Relaxed structures: Zn2GeO4

In Zn2GeO4, a fraction x of the Ge atoms was replaced by Si. Every composition used one cell of 14 atoms with 2 of these sites, and the atoms and the lattice relaxed.

Zn4SiGeO8 (F-43m), relaxed in r2SCAN+D3(BJ)-ATM:
{"group": "F-43m", "cell": {"a": 8.221}, "sites": [["Ge", "4d", 0.25, 0.25, 0.75], ["O", "16e", 0.1169, 0.1169, 0.1169], ["O", "16e", 0.1256, 0.1256, 0.6256], ["Si", "4a", 0, 0, 0], ["Zn", "16e", 0.1258, 0.1258, 0.3742]]}

Zn2SiO4 (Fd-3m), relaxed in r2SCAN+D3(BJ)-ATM:
{"group": "Fd-3m", "origin": 2, "cell": {"a": 8.127}, "sites": [["O", "32e", 0.0073, 0.0073, 0.7427], ["Si", "8b", 0.125, 0.125, 0.625], ["Zn", "16c", 0, 0, 0]]}
